Relaxed structures: YZnAsO

Films of YZnAsO with (100) faces were cut to different thicknesses. Each has the bulk's composition, and bare surfaces. Indices refer to the conventional cell of the ordered crystal (P4/nmm). The in-plane lattice was held at the bulk's, and all atoms relaxed.

YZnAsO (P4/nmm), relaxed in PBE (GPAW):
{"group": "P4/nmm", "origin": 2, "cell": {"a": 3.958, "c": 8.93}, "sites": [["As", "2c", 0.25, 0.25, 0.317], ["O", "2a", 0.25, 0.75, 0], ["Y", "2c", 0.25, 0.25, 0.8794], ["Zn", "2b", 0.25, 0.75, 0.5]]}

The (100) surface of YZnAsO (P4/nmm), 4.0 Å film, relaxed in PBE (GPAW):
8
Lattice="3.9577 0 0 0 8.9296 0 0 0 14.9826" pbc="T T F"
As 1.979 5.788 6.092
Zn 0 4.471 6.647
O 0 0.568 6.664
Y 1.979 1.319 7.369
Y 0 7.61 7.614
Zn 1.979 4.458 8.336
O 1.979 8.361 8.319
As 0 3.142 8.891

The (100) surface of YZnAsO (P4/nmm), 5.9 Å film, relaxed in PBE (GPAW):
12
Lattice="3.9577 0 0 0 8.9296 0 0 0 16.9653" pbc="T T F"
As 1.979 5.947 6.242
O 0 0.14 6.585
Zn 0 4.653 6.678
Y 1.979 1.001 6.752
As 0 2.764 8.483
Zn 1.979 4.735 8.483
Y 0 7.681 8.483
O 1.979 8.703 8.483
Y 1.979 1.001 10.213
Zn 0 4.653 10.288
O 0 0.14 10.38
As 1.979 5.947 10.723

The (100) surface of YZnAsO (P4/nmm), 7.9 Å film, relaxed in PBE (GPAW):
16
Lattice="3.9577 0 0 0 8.9296 0 0 0 18.9479" pbc="T T F"
As 1.979 6.24 6.405
O 0 0.37 6.564
Zn 0 4.898 6.645
Y 1.979 1.257 6.846
As 0 2.966 8.338
Y 0 7.913 8.297
Zn 1.979 4.662 8.441
O 1.979 0.03 8.551
O 0 8.9 10.397
Zn 0 4.268 10.507
As 1.979 5.964 10.61
Y 1.979 1.017 10.651
Y 0 7.673 12.102
Zn 1.979 4.031 12.303
O 1.979 8.559 12.384
As 0 2.69 12.543
